Computed properties of Sr2AgMg (P21/m)

This crystal was built from Sr2AgAl (P21/m) by replacing Al by Mg.

Method
The DFT code relaxed the cell in r2SCAN, with the DFT code's soft PAW datasets, plane waves to 500 eV, Gaussian smearing of 0.1 eV. A copy was also relaxed with the hybrid HSE06, PBEsol and the machine-learned potential PET-OMat-S.

Computing times, on virtual CPUs of a shared AMD EPYC server
Method | k-points | One run
r2SCAN | 7×9×5 | 2.4 min on 1 CPU
PBEsol | 7×9×5 | 82 s on 1 CPU
HSE06 | 6×7×4 | 58 s on 8 CPUs
PET-OMat-S | n/a | under 1 s on 1 CPU
One run is the wall time to compute the 8-atom cell from scratch, at fixed geometry with those k-points, plus any analysis of its bands, orbitals and charges, which differs between methods.

HSE06 tends to make a metal's bands too wide and its moments too large, so a GGA is often nearer to measurement. The density of states is a broadened average over interpolated bands, and can be 20% or more from the value at the Fermi level itself.

Structure
The crystal is monoclinic (P21/m). Its primitive cell in JSON:
{"lattice_angstrom": [[6.7176, 0.0, -0.1946], [0.0, 4.7153, 0.0], [-2.8908, 0.0, 9.0671]], "species": ["Mg", "Mg", "Sr", "Sr", "Sr", "Sr", "Ag", "Ag"], "fractional": [[0.1488, 0.75, 0.7792], [0.8512, 0.25, 0.2208], [0.2309, 0.75, 0.4356], [0.7691, 0.25, 0.5644], [0.7003, 0.75, 0.9197], [0.2997, 0.25, 0.0803], [0.6639, 0.75, 0.2825], [0.3361, 0.25, 0.7175]]}

Properties
Property | r2SCAN | HSE06 | PBEsol | PET-OMat-S
Formation energy (eV/atom) | −0.139 | −0.137 | −0.145 | −0.173
Volume per atom (Å³) | 35.57 | 36.50 | 33.86 | 35.78
Bulk modulus (GPa) | 23 | n/a | 24 | 21
Density of states at E_F (states/eV per atom) | 0.76 | 0.69 | 0.75 | n/a
Shear modulus (GPa) | 7 | n/a | n/a | 8
Debye temperature from elasticity (K) | 146 | n/a | n/a | 154
Highest phonon at Γ (cm⁻¹) | n/a | n/a | 197 | 177

It has no band gap in r2SCAN. It has none in HSE06 either.

Stability
At 0 K, PBEsol finds no imaginary vibration at the zone centre.